Relaxed structures: TiW3

One point defect at a time was put into TiW3: Ti vacancy; Ti-on-W antisite (next to 8 W). The perfect cell has 32 atoms. Its lattice was held, and the atoms relaxed.

TiW3 (Fm-3m), relaxed in r2SCAN (our DFT code):
{"group": "Fm-3m", "cell": {"a": 6.32}, "sites": [["Ti", "4a", 0, 0, 0], ["W", "4b", 0, 0, 0.5], ["W", "8c", 0.25, 0.25, 0.25]]}

TiW3 (Fm-3m), relaxed in vdW-DF-cx (VASP):
{"group": "Fm-3m", "cell": {"a": 6.285}, "sites": [["Ti", "4a", 0, 0, 0], ["W", "4b", 0, 0, 0.5], ["W", "8c", 0.25, 0.25, 0.25]]}

TiW3 (Fm-3m), relaxed in r2SCAN+SOC (our DFT code):
{"group": "Fm-3m", "cell": {"a": 6.319}, "sites": [["Ti", "4a", 0, 0, 0], ["W", "4b", 0, 0, 0.5], ["W", "8c", 0.25, 0.25, 0.25]]}

A neutral Ti vacancy in TiW3 (Fm-3m), 32-atom cell, relaxed in r2SCAN (our DFT code):
{"group": "Fm-3m", "cell": {"a": 12.639}, "sites": [["Ti", "4b", 0, 0, 0.5], ["Ti", "24d", 0, 0.25, 0.25], ["W", "8c", 0.25, 0.25, 0.25], ["W", "24e", 0, 0, 0.2508], ["W", "32f", 0.1216, 0.1216, 0.1216], ["W", "32f", 0.1261, 0.1261, 0.3739]]}

A neutral Ti vacancy in TiW3 (Fm-3m), 32-atom cell, relaxed in PBEsol (Quantum ESPRESSO):
{"group": "Fm-3m", "cell": {"a": 12.563}, "sites": [["Ti", "4b", 0, 0, 0.5], ["Ti", "24d", 0, 0.25, 0.25], ["W", "8c", 0.25, 0.25, 0.25], ["W", "24e", 0, 0, 0.2507], ["W", "32f", 0.1218, 0.1218, 0.1218], ["W", "32f", 0.126, 0.126, 0.374]]}

A neutral Ti vacancy in TiW3 (Fm-3m), 32-atom cell, relaxed in r2SCAN+SOC (our DFT code):
{"group": "Fm-3m", "cell": {"a": 12.638}, "sites": [["Ti", "4b", 0, 0, 0.5], ["Ti", "24d", 0, 0.25, 0.25], ["W", "8c", 0.25, 0.25, 0.25], ["W", "24e", 0, 0, 0.251], ["W", "32f", 0.1216, 0.1216, 0.1216], ["W", "32f", 0.1261, 0.1261, 0.3739]]}

A neutral Ti-on-W antisite (next to 8 W) in TiW3 (Fm-3m), 32-atom cell, relaxed in r2SCAN (our DFT code):
{"group": "Fm-3m", "cell": {"a": 12.639}, "sites": [["Ti", "4b", 0, 0, 0.5], ["Ti", "8c", 0.25, 0.25, 0.25], ["Ti", "24e", 0, 0, 0.2519], ["W", "4a", 0, 0, 0], ["W", "24d", 0, 0.25, 0.25], ["W", "32f", 0.1246, 0.1246, 0.1246], ["W", "32f", 0.1261, 0.1261, 0.3739]]}

A neutral Ti-on-W antisite (next to 8 W) in TiW3 (Fm-3m), 32-atom cell, relaxed in PBEsol (Quantum ESPRESSO):
{"group": "Fm-3m", "cell": {"a": 12.563}, "sites": [["Ti", "4b", 0, 0, 0.5], ["Ti", "8c", 0.25, 0.25, 0.25], ["Ti", "24e", 0, 0, 0.2515], ["W", "4a", 0, 0, 0], ["W", "24d", 0, 0.25, 0.25], ["W", "32f", 0.1247, 0.1247, 0.1247], ["W", "32f", 0.1258, 0.1258, 0.3742]]}

A neutral Ti-on-W antisite (next to 8 W) in TiW3 (Fm-3m), 32-atom cell, relaxed in vdW-DF-cx (VASP):
{"group": "Fm-3m", "cell": {"a": 12.57}, "sites": [["Ti", "4b", 0, 0, 0.5], ["Ti", "8c", 0.25, 0.25, 0.25], ["Ti", "24e", 0, 0, 0.2515], ["W", "4a", 0, 0, 0], ["W", "24d", 0, 0.25, 0.25], ["W", "32f", 0.1246, 0.1246, 0.1246], ["W", "32f", 0.1259, 0.1259, 0.3741]]}

A neutral Ti-on-W antisite (next to 8 W) in TiW3 (Fm-3m), 32-atom cell, relaxed in r2SCAN+SOC (our DFT code):
{"group": "Fm-3m", "cell": {"a": 12.638}, "sites": [["Ti", "4b", 0, 0, 0.5], ["Ti", "8c", 0.25, 0.25, 0.25], ["Ti", "24e", 0, 0, 0.2518], ["W", "4a", 0, 0, 0], ["W", "24d", 0, 0.25, 0.25], ["W", "32f", 0.1246, 0.1246, 0.1246], ["W", "32f", 0.1261, 0.1261, 0.3739]]}
